Hg2SnSiP4 (Aem2)

This crystal was derived from Hg2SnSiP4 (I-4) by rearranging the Sn and Hg atoms into a pattern of space group Aem2.

We optimised the atoms and lattice with plane-wave r2SCAN in VASP, keeping the symmetry. We then ran G0W0@HSE06 (VASP) on the result.

Computing times, on virtual CPUs of a shared Intel Xeon server
Method | k-points | One run
r2SCAN (VASP) | 4×4×3 | not given
r2SCAN (GPAW) | 4×4×3 | 8.3 min on 8 CPUs
mTASK (VASP) | 4×4×3 | not given
CAM-B3LYP (VASP) | 2×2×2 | not given
HSE06 (VASP) | 2×2×2 | not given
G0W0@HSE06 (VASP) | 2×2×1 | not given
evGW0@r2SCAN (VASP) | 2×2×2 | not given
One run is the wall time to compute the 16-atom cell from scratch, at fixed geometry with those k-points, plus any analysis of its bands, orbitals and charges, which differs between methods.

The G0W0@HSE06 gap is rough, as its basis and k-mesh aren't fully converged. Spin-orbit coupling is left out of the properties listed below, though the crystal holds Hg. The formation energy's elemental references include orthorhombic P.

The crystal is orthorhombic (Aem2). Its primitive cell in extended XYZ format, in Å:
16
Lattice="-2.8875 2.8875 5.599 2.8875 -2.8875 5.599 5.7814 5.7814 0" pbc="T T T"
Si 2.862 -0.026 8.379
Si 2.92 5.807 8.379
P 1.526 -1.362 7.069
P 1.636 4.523 7.118
P 1.595 1.31 9.69
P 4.472 4.186 4.091
P 4.146 1.258 7.118
P 4.256 7.143 7.069
P 1.31 1.595 4.091
P 4.186 4.472 9.69
Sn 0 0 5.509
Sn 0 0 11.108
Hg 2.891 2.891 0.088
Hg 2.891 2.891 5.687
Hg 3.007 0.12 2.849
Hg 2.774 5.661 2.849

Band gap (eV): r2SCAN gives 0.27, G0W0@HSE06 gives 0.62
Formation energy (eV/atom): r2SCAN gives −0.026
Volume per atom (Å³): r2SCAN gives 23.37

The r2SCAN gap is so narrow that the bands may be crossed or inverted. The self-consistent evGW0@r2SCAN in the program VASP gives a band gap of 0.58 eV. CAM-B3LYP typically makes a semiconductor's gap 2.5 eV too wide. The hybrid CAM-B3LYP in the program VASP disagrees on the band gap, giving 3.18 eV. Local-orbital PBEsol in the program GPAW disagrees on the band gap, giving 0.00 eV.

At 0 K, the machine-learned potential PET-MAD-S 1.6+D3(BJ) finds no imaginary vibration in a supercell of 64 atoms. In r2SCAN another ordering, of space group C2, lies 26 meV/atom lower.